Relaxed structures from a DFT study of Ta on Be's site in BeO (P63mc)

They can include metastable forms and reference structures, such as a clean host or a free molecule. Learned potentials proposed many of the starting structures, and made any amorphous part.

A periodic cell (Be111O112Ta, atomic moments summing to 2.2 μB), relaxed in r2SCAN:
224
Lattice="-1.3454 11.6517 -4.3705 -9.4179 6.991 4.3705 9.4179 -2.3303 8.741" pbc="T T T"
O -1.349 8.539 -2.722
O -2.718 10.844 -2.712
O 0.007 10.87 -2.711
O -4.064 13.196 -2.727
Be -1.349 10.096 -2.189
Be -2.693 12.419 -2.172
O 0.081 3.474 -0.609
O -1.372 5.5 -0.532
O -2.7 7.783 -0.534
O -0.001 7.788 -0.535
O -4.047 10.094 -0.531
O -1.351 10.102 -0.536
O 1.343 10.099 -0.535
O -5.387 12.422 -0.535
O -2.708 12.417 -0.516
O -6.72 14.747 -0.538
Ta -0.194 1.447 -0.248
Be -1.335 3.966 0.01
Be -2.704 6.24 0.005
Be 0.009 6.244 -0.002
Be -4.04 8.548 0.001
Be -1.349 8.554 -0.001
Be 1.347 8.554 -0.001
Be -5.381 10.875 0.001
Be -2.698 10.872 0.003
Be -0.003 10.87 0.008
Be 2.679 10.876 -0.005
Be -6.725 13.203 -0.003
Be -4.04 13.201 0.001
Be -1.347 13.203 -0.005
Be -8.064 15.518 0.001
Be -9.393 17.852 0.007
O -4.036 3.881 1.648
O -4.023 8.549 1.648
O -6.695 8.561 1.622
O -8.041 10.897 1.621
O -5.371 10.882 1.65
O 2.659 10.878 1.644
O -6.716 13.216 1.645
O -4.036 13.207 1.65
O -5.381 15.538 1.642
O -1.341 3.897 1.657
O 1.362 3.902 1.661
O -5.382 6.214 1.657
O -2.694 6.221 1.656
O 0.002 6.218 1.652
O 2.699 6.221 1.659
O -1.343 8.545 1.651
O 1.342 8.544 1.653
O 4.029 8.542 1.654
O -2.691 10.874 1.653
O -0.013 10.871 1.656
O -9.417 13.205 1.656
O -1.349 13.203 1.651
O -8.07 15.531 1.652
O 0.027 1.577 1.85
Be 1.369 0.772 2.224
Be -2.688 3.105 2.181
Be 0.013 3.135 2.231
Be 2.695 3.105 2.194
Be -4.033 5.436 2.188
Be -1.346 5.448 2.192
Be 1.35 5.448 2.195
Be 4.03 5.422 2.19
Be -5.351 7.771 2.188
Be -2.682 7.772 2.188
Be -0.001 7.769 2.186
Be 2.681 7.765 2.191
Be -6.71 10.109 2.181
Be -4.029 10.101 2.186
Be -1.352 10.096 2.188
Be 1.323 10.096 2.187
Be 3.978 10.096 2.179
Be -5.376 12.434 2.184
Be -2.691 12.428 2.181
Be -0.007 12.426 2.185
Be -8.053 12.457 2.188
Be -9.418 14.764 2.186
Be -6.722 14.767 2.183
Be -4.043 14.758 2.179
Be -8.07 17.085 2.185
O 6.244 9.831 3.655
O 4.039 0.775 3.839
O -2.685 3.102 3.833
O 2.682 3.096 3.846
O 5.377 3.098 3.84
O -6.703 5.393 3.838
O -4.024 5.429 3.835
O -1.345 5.439 3.841
O 1.338 5.435 3.845
O 4.011 5.399 3.841
O -7.728 7.674 3.758
O 2.661 7.749 3.841
O 5.312 7.653 3.837
O -5.284 7.77 3.836
O -2.663 7.767 3.839
O -0.003 7.761 3.839
O -6.699 10.118 3.834
O -4.023 10.103 3.837
O -1.355 10.095 3.839
O 1.299 10.093 3.839
O 3.892 10.089 3.833
O -5.371 12.437 3.835
O -2.689 12.427 3.834
O -0.005 12.426 3.837
O -8.02 12.521 3.837
O -6.714 14.785 3.836
O -4.045 14.754 3.824
O 1.362 0.765 3.869
O 0 3.128 3.875
Be -2.696 15.506 4.339
Be 2.692 1.547 4.384
Be 5.377 1.552 4.372
Be -4.031 3.878 4.364
Be -1.348 3.888 4.382
Be 1.346 3.886 4.388
Be 4.024 3.863 4.376
Be -5.367 6.208 4.364
Be -2.684 6.213 4.371
Be -0.003 6.212 4.377
Be 2.679 6.199 4.376
Be 5.351 6.153 4.378
Be 6.647 8.419 4.38
Be -3.989 8.547 4.374
Be -1.335 8.543 4.375
Be 1.328 8.539 4.375
Be 3.997 8.515 4.364
Be -6.602 8.559 4.383
Be 5.197 10.847 4.375
Be -5.36 10.886 4.37
Be -2.689 10.876 4.371
Be -0.023 10.874 4.373
Be 2.616 10.876 4.378
Be -7.999 10.984 4.384
Be -6.699 13.247 4.375
Be -4.033 13.2 4.366
Be -1.347 13.198 4.367
Be 1.337 13.206 4.372
Be -5.38 15.546 4.366
O 6.66 -0.763 5.965
O 2.686 1.554 6.032
O 5.373 1.555 6.025
O -1.35 3.888 6.032
O 1.346 3.887 6.037
O 4.03 3.874 6.027
O 6.718 3.885 6.021
O -5.381 6.216 6.016
O -2.689 6.215 6.025
O -0.003 6.211 6.033
O 2.683 6.206 6.031
O 5.368 6.194 6.029
O -6.706 8.548 6.029
O -4.024 8.546 6.025
O -1.339 8.542 6.028
O 1.337 8.54 6.029
O 4.024 8.536 6.016
O -5.378 10.868 6.022
O -2.691 10.867 6.023
O -0.008 10.87 6.024
O 2.672 10.872 6.027
O -4.044 13.179 6.015
O -1.347 13.189 6.016
O 1.344 13.196 6.021
O -2.713 15.473 5.967
Be 6.718 0.777 6.544
Be -0.001 3.102 6.55
Be -4.04 5.436 6.545
Be -1.353 14.74 6.544
Be 4.025 0.777 6.558
Be 2.688 3.103 6.563
Be 5.376 3.106 6.559
Be 8.061 3.129 6.559
Be -1.348 5.438 6.561
Be 1.339 5.436 6.569
Be 4.029 5.424 6.561
Be 6.72 5.438 6.558
Be 5.361 7.75 6.564
Be -5.369 7.766 6.56
Be -2.687 7.771 6.552
Be -0.002 7.762 6.565
Be 2.684 7.762 6.552
Be -4.035 10.094 6.559
Be -1.348 10.096 6.557
Be 1.334 10.096 6.559
Be 4.016 10.086 6.562
Be -2.694 12.415 6.555
Be -0.002 12.42 6.557
Be 2.688 12.422 6.557
Be -4.064 14.713 6.556
O 4.024 0.779 8.21
O 6.734 0.763 8.201
O 0.001 3.099 8.196
O 2.688 3.106 8.21
O 5.377 3.109 8.211
O -4.047 5.44 8.191
O -1.348 5.438 8.225
O 1.333 5.441 8.233
O 4.034 5.431 8.207
O -2.694 7.774 8.197
O -0.002 7.756 8.231
O 2.693 7.768 8.196
O -1.346 10.093 8.207
O 1.343 10.096 8.204
O -2.698 12.404 8.207
O 0.002 12.413 8.208
O -1.359 14.719 8.188
Be 5.373 1.559 8.741
Be 1.341 3.872 8.737
Be 4.031 3.882 8.746
Be -2.72 6.226 8.709
Be 2.701 6.221 8.731
Be -1.354 8.548 8.735
Be 1.359 8.549 8.729
Be -2.695 10.863 8.742
Be 0 10.868 8.743
Be -1.347 13.179 8.738
Be -0.011 6.21 8.763
O 1.347 3.861 10.378
O -1.362 8.561 10.377
O -0.033 6.202 10.509
Be -1.518 5.338 10.807
Be 2.698 3.088 10.935
Be 1.449 5.393 10.899
Be 0.016 7.889 10.9

A periodic cell (Be111O112Ta, charge +2, atomic moments summing to 0.8 μB), relaxed in r2SCAN:
224
Lattice="-1.3454 11.6517 -4.3705 -9.4179 6.991 4.3705 9.4179 -2.3303 8.741" pbc="T T T"
O -1.347 8.552 -2.723
O -2.704 10.868 -2.719
O 0.009 10.871 -2.722
O -4.05 13.203 -2.715
Be -1.346 10.088 -2.166
Be -2.754 12.39 -2.111
O 0.016 3.384 -0.607
O -1.368 5.493 -0.535
O -2.695 7.786 -0.534
O 0 7.787 -0.534
O -4.04 10.102 -0.53
O -1.348 10.107 -0.533
O 1.344 10.103 -0.532
O -5.382 12.426 -0.529
O -2.701 12.423 -0.513
O -6.713 14.746 -0.534
Ta -0.034 1.481 -0.249
Be -1.41 4.008 0.028
Be -2.707 6.252 0.007
Be 0.002 6.254 0.006
Be -4.032 8.552 0.002
Be -1.346 8.554 0.008
Be 1.347 8.554 0.007
Be -5.377 10.879 0.006
Be -2.693 10.867 0.022
Be 0 10.868 0.021
Be 2.684 10.878 0.004
Be -6.721 13.204 0.002
Be -4.044 13.208 0.021
Be -1.345 13.204 0.02
Be -8.047 15.499 0.006
Be -5.374 15.531 0.005
Be -9.33 17.73 0.033
O -1.343 3.888 1.65
O -6.69 8.556 1.628
O -8.049 10.9 1.63
O -4.033 3.882 1.651
O 1.344 3.888 1.654
O -5.375 6.214 1.656
O -2.689 6.221 1.656
O 0 6.218 1.655
O 2.69 6.217 1.658
O -1.341 8.549 1.654
O 1.342 8.548 1.656
O 4.029 8.547 1.657
O -4.02 8.551 1.65
O -5.376 10.879 1.657
O -2.69 10.877 1.66
O -0.007 10.876 1.658
O 2.672 10.88 1.651
O -9.418 13.212 1.655
O -6.717 13.216 1.65
O -4.035 13.208 1.659
O -1.347 13.207 1.656
O -8.066 15.533 1.654
O -5.377 15.539 1.651
O -0.003 1.541 1.75
Be -2.699 3.115 2.205
Be 2.699 3.112 2.206
Be -0.001 3.16 2.241
Be -4.025 5.438 2.19
Be 4.029 5.43 2.19
Be -1.345 5.461 2.202
Be 1.346 5.459 2.203
Be -5.332 7.766 2.181
Be -2.676 7.775 2.193
Be 0 7.776 2.193
Be 2.677 7.768 2.192
Be -6.706 10.113 2.173
Be -4.027 10.102 2.192
Be -1.347 10.1 2.197
Be 1.329 10.099 2.191
Be 3.984 10.095 2.18
Be -5.376 12.436 2.19
Be -2.69 12.43 2.194
Be -0.003 12.428 2.193
Be -8.054 12.47 2.18
Be -9.414 14.768 2.191
Be -6.716 14.766 2.191
Be -4.039 14.759 2.189
Be -8.049 17.075 2.201
Be 1.401 0.742 2.25
O 4.038 0.779 3.843
O -2.684 3.104 3.841
O 2.684 3.101 3.844
O 5.38 3.108 3.841
O -6.683 5.387 3.835
O -4.016 5.429 3.839
O -1.34 5.435 3.844
O 1.339 5.433 3.846
O 4.019 5.417 3.84
O -7.779 7.65 3.774
O 5.329 7.705 3.835
O -5.301 7.764 3.837
O -2.665 7.767 3.843
O -0.001 7.764 3.845
O 2.67 7.757 3.843
O 6.411 9.948 3.781
O -6.734 10.095 3.841
O -4.033 10.101 3.842
O -1.352 10.099 3.845
O 1.316 10.097 3.842
O 3.947 10.093 3.837
O -5.382 12.433 3.84
O -2.69 12.431 3.843
O -0.004 12.431 3.843
O -8.047 12.489 3.836
O -6.719 14.778 3.841
O -4.04 14.76 3.837
O 1.353 0.772 3.855
O -0.001 3.112 3.855
Be -2.695 15.509 4.345
Be 2.697 1.554 4.39
Be 5.377 1.561 4.372
Be -1.349 3.889 4.388
Be 1.349 3.887 4.389
Be 4.03 3.874 4.377
Be -5.34 6.2 4.376
Be -2.678 6.215 4.377
Be 0 6.216 4.38
Be 2.681 6.206 4.377
Be 5.351 6.169 4.376
Be 6.632 8.383 4.407
Be -3.982 8.549 4.378
Be -1.334 8.547 4.377
Be 1.331 8.543 4.376
Be 3.99 8.525 4.375
Be -6.549 8.565 4.407
Be -5.356 10.893 4.378
Be -2.688 10.879 4.376
Be -0.016 10.877 4.375
Be 2.63 10.877 4.377
Be 5.186 10.894 4.409
Be -7.994 11.001 4.401
Be -6.707 13.243 4.378
Be -4.035 13.202 4.37
Be -1.347 13.199 4.372
Be 1.34 13.203 4.37
Be -5.382 15.544 4.37
O 6.69 -0.765 5.999
O 2.688 1.555 6.03
O 5.377 1.557 6.028
O -1.346 3.888 6.035
O 1.345 3.887 6.035
O 4.033 3.881 6.026
O 6.719 3.896 6.02
O -5.375 6.215 6.022
O -2.685 6.215 6.031
O 0 6.215 6.042
O 2.686 6.211 6.031
O 5.373 6.211 6.025
O -6.716 8.542 6.027
O -4.027 8.547 6.027
O -1.34 8.546 6.033
O 1.339 8.545 6.032
O 4.029 8.543 6.022
O -5.386 10.869 6.023
O -2.693 10.876 6.027
O -0.005 10.879 6.027
O 2.682 10.873 6.026
O -4.044 13.193 6.021
O -1.347 13.209 6.032
O 1.35 13.195 6.02
O -2.704 15.506 6.003
Be 6.709 0.792 6.54
Be 8.056 3.148 6.549
Be -4.071 14.723 6.547
Be -1.345 14.747 6.539
Be 4.026 0.78 6.559
Be -0.001 3.104 6.556
Be 2.692 3.105 6.559
Be 5.376 3.114 6.556
Be -4.03 5.435 6.556
Be -1.348 5.438 6.553
Be 1.347 5.436 6.553
Be 4.032 5.43 6.558
Be 6.718 5.444 6.56
Be -5.354 7.761 6.573
Be -2.686 7.772 6.555
Be -0.001 7.774 6.552
Be 2.683 7.766 6.553
Be 5.354 7.75 6.573
Be -4.032 10.1 6.562
Be -1.347 10.104 6.555
Be 1.334 10.102 6.558
Be 4.007 10.087 6.574
Be -2.695 12.423 6.555
Be 0 12.425 6.555
Be 2.691 12.421 6.559
O 4.034 0.779 8.212
O 6.745 0.766 8.212
O 0 3.104 8.206
O 2.694 3.107 8.209
O 5.382 3.112 8.211
O -4.039 5.443 8.205
O -1.339 5.444 8.241
O 1.339 5.443 8.239
O 4.04 5.437 8.206
O -2.694 7.775 8.205
O 0 7.762 8.238
O 2.695 7.773 8.203
O -1.347 10.105 8.207
O 1.343 10.104 8.207
O -2.691 12.434 8.21
O 0 12.434 8.211
O -1.347 14.811 8.214
Be 5.357 1.573 8.747
Be 1.348 3.86 8.719
Be 4.036 3.887 8.741
Be -2.718 6.231 8.715
Be 0.001 6.217 8.663
Be 2.716 6.228 8.717
Be -1.364 8.563 8.721
Be 1.364 8.562 8.721
Be -2.696 10.877 8.739
Be -0.002 10.877 8.74
Be -1.345 13.181 8.748
O 1.356 3.859 10.375
O -1.365 8.568 10.374
O -0.003 6.211 10.6
Be -1.475 5.368 10.78
Be 1.476 5.371 10.806
Be 0.003 7.916 10.831
Be 2.721 3.075 10.919

A periodic cell (Be111O112Ta, charge -4, atomic moments summing to 0.7 μB), relaxed in r2SCAN:
224
Lattice="-1.3454 11.6517 -4.3705 -9.4179 6.991 4.3705 9.4179 -2.3303 8.741" pbc="T T T"
O -1.343 8.514 -2.711
O -2.693 10.782 -2.586
O 0.005 10.796 -2.603
O -4.12 13.252 -2.589
Be -2.717 12.414 -2.185
Be -1.344 10.051 -2.121
O -1.414 5.541 -0.531
O -2.707 7.797 -0.535
O 0.006 7.778 -0.528
O -4.057 10.085 -0.516
O -1.341 10.082 -0.483
O 1.364 10.086 -0.507
O -5.407 12.422 -0.517
O -2.717 12.416 -0.496
O -6.715 14.733 -0.537
O -0.053 3.58 -0.256
Be 0.006 6.204 -0.018
Be -2.728 6.259 -0.007
Be -1.347 8.539 0.009
Be 1.358 8.54 0.001
Be -4.057 8.555 0.01
Be -2.708 10.868 0.018
Be 0.008 10.87 0.011
Be -6.732 13.189 0.012
Be -4.054 13.197 0.015
Be -1.352 13.197 -0.02
Be -8.056 15.484 -0.004
Be -5.394 15.541 0.004
Be 1.371 3.925 0.096
Be -1.422 4.027 0.113
Be -5.401 10.867 0.067
Be -9.335 17.73 0.118
O -5.391 6.219 1.647
O -6.713 8.522 1.566
O 1.352 8.544 1.648
O -4.035 8.552 1.644
O 4.044 8.554 1.644
O -8.087 10.906 1.568
O -5.267 10.945 1.622
O 2.694 10.877 1.645
O -6.722 13.211 1.65
O -1.347 13.203 1.638
O -5.389 15.547 1.646
O -4.066 3.903 1.654
O 1.394 3.917 1.75
O -2.71 6.238 1.655
O 0.001 6.215 1.652
O 2.708 6.232 1.652
O -1.34 8.54 1.653
O -2.661 10.874 1.657
O 0.011 10.87 1.654
O -9.418 13.202 1.651
O -4.027 13.233 1.653
O -8.063 15.512 1.663
O -0.012 1.544 1.827
O -1.413 3.932 1.761
Be 1.35 0.769 2.196
Be -2.736 3.135 2.241
Be -0.004 3.112 2.182
Be 2.722 3.12 2.217
Be 4.062 5.442 2.167
Be -4.065 5.451 2.175
Be -1.364 5.466 2.208
Be 1.363 5.454 2.195
Be -5.425 7.798 2.181
Be -2.711 7.786 2.175
Be 0.006 7.769 2.168
Be 2.718 7.782 2.17
Be -4.066 10.123 2.172
Be -1.34 10.106 2.176
Be 1.36 10.111 2.173
Be 4.082 10.13 2.174
Be -8.067 12.383 2.185
Be -5.377 12.395 2.174
Be -2.693 12.432 2.177
Be -0.003 12.434 2.18
Be -9.417 14.735 2.184
Be -6.721 14.743 2.189
Be -4.038 14.761 2.171
Be -8.06 17.064 2.223
Be -7.354 9.74 2.452
O 4.049 0.761 3.843
O 5.387 3.113 3.821
O -6.679 5.327 3.839
O -4.036 5.439 3.826
O 4.033 5.42 3.817
O -1.348 5.467 3.843
O 1.351 5.458 3.837
O 5.35 7.694 3.832
O -5.298 7.78 3.833
O -2.672 7.783 3.813
O 0.009 7.781 3.812
O 2.697 7.777 3.811
O -4.01 10.11 3.833
O -1.34 10.111 3.819
O 1.329 10.108 3.814
O 3.956 10.111 3.834
O -2.692 12.435 3.817
O 0.005 12.43 3.817
O -8.019 12.502 3.84
O -5.361 12.451 3.838
O -6.707 14.781 3.838
O -4.04 14.763 3.81
O 1.359 0.761 3.871
O -2.711 3.121 3.874
O -0.004 3.122 3.852
O 2.708 3.104 3.861
Ta -9.403 8.55 3.907
O -6.677 10.129 3.896
O -7.693 7.486 4.108
Be 1.35 3.875 4.345
Be -2.709 6.235 4.342
Be 0.005 6.23 4.344
Be 2.712 6.227 4.338
Be -1.346 8.564 4.334
Be 1.363 8.562 4.332
O 6.372 9.894 4.26
Be -5.362 10.89 4.337
Be 4.055 -0.774 4.382
Be 2.703 1.541 4.38
Be 5.395 1.553 4.422
Be -1.349 3.883 4.35
Be 4.047 3.874 4.373
Be -5.398 6.227 4.351
Be 5.373 6.182 4.356
Be -4.017 8.562 4.357
Be 4.053 8.556 4.356
Be -2.689 10.892 4.362
Be -0.006 10.89 4.36
Be 2.659 10.888 4.358
Be -6.7 13.227 4.36
Be -4.023 13.218 4.36
Be -1.344 13.218 4.411
Be -5.361 15.553 4.366
Be 6.65 8.442 4.508
Be -6.684 8.545 4.468
Be 5.255 10.861 4.508
O -2.717 15.551 5.939
O 2.67 1.548 6.02
O 5.273 1.622 5.985
O -1.349 3.877 5.974
O 1.349 3.868 5.97
O 4.022 3.907 6.012
O 6.719 3.885 6.007
O -5.393 6.214 6.019
O -2.719 6.232 5.966
O 0.003 6.226 5.97
O 2.718 6.234 5.962
O 5.377 6.198 6.015
O -4.03 8.549 6.014
O -1.36 8.562 5.957
O 1.371 8.562 5.957
O 4.047 8.553 6.014
O -5.359 10.889 6.022
O -2.7 10.86 6.006
O 0.009 10.852 6.001
O 2.672 10.881 6.014
O -1.343 13.08 5.976
O -4.027 13.212 6.005
O 1.338 13.2 6.005
O -6.681 8.568 6.12
Be 1.394 5.417 6.448
Be 0.004 7.828 6.448
Be 4.069 0.8 6.537
Be 0.001 3.103 6.53
Be 2.697 3.099 6.535
Be 5.379 3.074 6.535
Be 8.066 3.068 6.545
Be -4.049 5.446 6.541
Be -1.389 5.424 6.452
Be 4.041 5.433 6.544
Be 6.724 5.422 6.548
Be -2.694 7.782 6.534
Be 2.702 7.777 6.532
Be -4.031 10.103 6.55
Be -1.35 10.114 6.531
Be 1.341 10.108 6.541
Be -2.655 12.449 6.528
Be -0.034 12.446 6.53
Be 2.671 12.436 6.546
Be -3.987 14.784 6.538
Be 5.367 7.742 6.601
Be -5.367 7.77 6.581
Be 4.004 10.101 6.601
Be 7.369 0.413 6.802
Be -1.343 15.501 6.801
O -1.41 5.409 8.023
O 1.417 5.401 8.018
O 0.001 7.855 8.017
O 4.03 0.783 8.203
O 0.001 3.109 8.16
O 2.699 3.097 8.177
O 5.37 3.118 8.206
O -4.043 5.443 8.18
O 4.046 5.434 8.182
O -2.687 7.775 8.162
O 2.687 7.77 8.16
O -1.352 10.115 8.175
O 1.345 10.114 8.181
O -2.69 12.424 8.2
O 0 12.415 8.205
O 6.742 0.769 8.292
Be 0.006 6.222 8.289
O -1.348 14.779 8.292
Be 2.686 1.559 8.731
Be 5.381 1.557 8.71
Be -1.336 3.892 8.704
Be 1.342 3.885 8.705
Be 4.022 3.888 8.736
Be -2.682 6.227 8.706
Be 2.688 6.221 8.707
Be -1.345 8.548 8.706
Be 1.347 8.545 8.708
Be -2.69 10.872 8.732
Be -0.006 10.866 8.736
Be -1.345 13.206 8.711
O 0.012 6.226 9.741
O 1.376 3.891 10.311
O -2.697 6.191 10.31
O -1.326 8.574 10.312
Be -1.094 5.585 10.701
Be 1.132 5.582 10.707
Be 0.016 7.515 10.708
Be 2.647 3.124 10.915

A periodic cell (Be51O52Ta, charge -3), relaxed in r2SCAN:
104
Lattice="6.7271 6.991 0 -2.6908 9.3213 0 4.0363 2.3303 8.741" pbc="T T T"
Be 0.028 6.147 0.008
Be 5.344 6.137 0.009
Be 2.694 6.185 0.002
Be -1.307 8.394 0.045
Be 4.024 8.512 0
Be 1.415 13.175 0.03
Be 4.024 13.193 0.031
Be 1.411 3.75 0.073
Be 5.402 10.907 0.055
Be -0.474 11.109 0.073
Be 0.02 3.063 1.609
O 4.062 3.864 1.69
O -0.003 6.2 1.673
O 2.703 6.23 1.669
O 5.362 6.184 1.667
O -1.343 8.477 1.693
O 1.322 8.536 1.653
O 4.018 8.547 1.655
O -0.028 10.873 1.705
O 2.671 10.861 1.663
O 5.29 10.954 1.744
O 4.014 13.206 1.683
O 1.446 3.961 1.759
O 6.712 8.422 1.803
Be 2.68 3.093 2.223
Be 1.341 5.441 2.202
Be 4.027 5.417 2.186
Be 0.002 7.744 2.2
Be 2.681 7.787 2.162
Be 5.369 7.766 2.193
Be -1.366 10.069 2.209
Be 1.312 10.099 2.153
Be 4.032 10.103 2.21
Be 2.692 12.402 2.207
Be 5.37 12.434 2.235
Be 4.029 14.743 2.195
O 1.301 5.437 3.823
O 4.016 5.425 3.831
O 0 7.753 3.85
O 2.67 7.788 3.798
O 5.341 7.76 3.838
O 1.332 10.083 3.833
O 4.039 14.733 3.822
O 2.674 3.077 3.861
O 8.063 7.727 3.873
O 4.01 10.08 3.863
O 2.68 12.409 3.854
O 5.368 12.433 3.872
O 6.701 10.08 3.957
Be 1.283 3.857 4.346
Be 2.618 6.234 4.279
Be 5.412 6.224 4.308
Be 4.004 3.847 4.362
Be 1.335 8.542 4.381
Be 4.02 8.532 4.384
Be 6.708 8.559 4.361
Be -0.02 10.838 4.368
Be 5.39 10.842 4.378
Be 2.674 10.856 4.408
Be 4.028 13.185 4.402
Be 6.707 13.193 4.395
Be 5.373 15.514 4.397
O 2.556 6.261 5.834
O 5.454 6.234 5.881
O 3.93 3.881 5.97
O 1.334 8.538 6.026
O 4.021 8.503 6.031
O 2.664 10.84 6.024
O 5.34 10.848 6.042
O 8.025 10.872 6.014
O 4.056 13.183 6.014
O 6.706 13.197 6.021
O 5.39 15.504 6.019
O 6.707 17.808 5.996
O 6.72 8.513 6.053
Be 4.016 5.559 6.209
Be 9.315 10.024 6.513
Be 8.058 12.422 6.535
Be 2.677 7.731 6.582
Be 5.379 7.717 6.589
Be 8.052 7.716 6.573
Be 1.341 10.089 6.571
Be 4.008 10.075 6.578
Be 6.691 10.076 6.564
Be 5.375 12.4 6.612
Be 3.983 14.705 6.614
Be 6.717 14.738 6.572
Be 2.729 12.531 6.708
O 3.884 6.012 7.626
O 9.158 9.852 8.112
O 6.91 5.5 8.201
O 5.425 7.744 8.241
O 8.069 7.693 8.227
O 4.067 9.986 8.219
O 6.69 10.061 8.219
O 2.902 12.103 8.236
O 5.492 12.356 8.184
O 8.09 12.414 8.185
O 6.771 14.729 8.222
O 8.046 17.049 8.227
O 2.64 7.84 8.252
Ta 3.997 4.265 8.353
Be 5.362 10.877 8.718
Be 6.716 13.158 8.729

A periodic cell (Be51O52Ta, charge -2, atomic moments summing to 0.7 μB), relaxed in r2SCAN:
104
Lattice="6.7271 6.991 0 -2.6908 9.3213 0 4.0363 2.3303 8.741" pbc="T T T"
Be 5.332 6.104 0.004
Be 1.308 13.162 0.004
Be 1.433 4.05 0.079
Be 5.3 10.975 0.068
O -1.351 8.529 1.647
O 1.343 8.542 1.648
O -0.002 10.855 1.647
O 1.38 3.931 1.702
O 4.03 3.87 1.664
O 0.006 6.214 1.659
O 2.718 6.236 1.668
O 5.375 6.204 1.663
O 4.038 8.556 1.661
O 2.678 10.874 1.655
O 5.349 10.924 1.706
O 4.02 13.218 1.655
O 6.736 8.591 1.793
Be 2.684 3.09 2.192
Be 4.039 5.428 2.212
Be 1.363 5.469 2.209
Be -0.002 7.77 2.183
Be 2.708 7.786 2.178
Be 5.404 7.8 2.164
Be -1.374 10.11 2.172
Be 1.339 10.091 2.178
Be 4.037 10.099 2.187
Be 6.722 10.116 2.192
Be 2.69 12.419 2.184
Be 5.378 12.452 2.202
Be 4.025 14.766 2.186
O 2.667 3.073 3.812
O 1.356 5.457 3.838
O 8.064 7.736 3.832
O -0.004 7.763 3.832
O 2.694 7.784 3.822
O 5.37 7.761 3.836
O 1.345 10.083 3.815
O 4.05 10.086 3.831
O 6.72 10.122 3.848
O 2.719 12.397 3.803
O 5.395 12.439 3.839
O 4.027 14.753 3.828
O 4.034 5.404 3.867
Be 6.729 8.547 4.35
Be 4.04 3.799 4.398
Be 1.341 3.89 4.352
Be 2.7 6.231 4.376
Be 5.372 6.217 4.382
Be 1.338 8.539 4.366
Be 4.046 8.538 4.374
Be -0.017 10.838 4.367
Be 2.698 10.839 4.359
Be 5.385 10.88 4.377
Be 4.042 13.2 4.352
Be 6.74 13.206 4.399
Be 5.365 15.521 4.384
O 4.063 3.461 5.913
O 2.673 6.337 5.973
O 5.4 6.288 5.995
O 1.309 8.543 6.003
O 4.056 8.537 6.025
O 6.746 8.564 6.008
O 2.734 10.741 5.974
O 5.384 10.873 6.023
O 8.054 10.878 5.961
O 4.063 13.179 5.969
O 6.741 13.198 6.018
O 5.338 15.484 6.02
O 6.676 17.746 5.968
Be 2.627 3.067 6.504
Be 1.32 10.089 6.524
Be 2.772 12.317 6.472
Be 6.702 14.733 6.548
Be 8.054 7.713 6.552
Be 2.657 7.828 6.563
Be 5.422 7.807 6.562
Be 4.061 10.063 6.565
Be 6.747 10.118 6.561
Be 5.414 12.43 6.551
Be 8.236 12.383 6.608
Be 3.935 14.708 6.568
Be 4.001 5.731 6.709
O 9.14 9.778 8.079
O 2.962 12.15 8.075
Ta 4.009 4.115 8.197
O 6.687 5.406 8.223
O 8.027 7.666 8.214
O 2.607 7.89 8.207
O 5.49 7.893 8.214
O 4.084 10.03 8.213
O 6.732 10.155 8.203
O 5.407 12.436 8.204
O 8.009 12.527 8.213
O 6.688 14.768 8.21
O 8.052 17.08 8.191
O 4.059 6.115 8.285
Be 4.055 8.524 8.735
Be 6.787 8.618 8.736
Be 2.725 10.775 8.733
Be 5.4 10.872 8.726
Be 8.202 10.924 8.733
Be 4.029 13.144 8.738
Be 6.698 13.221 8.737
Be 8.026 15.565 8.736
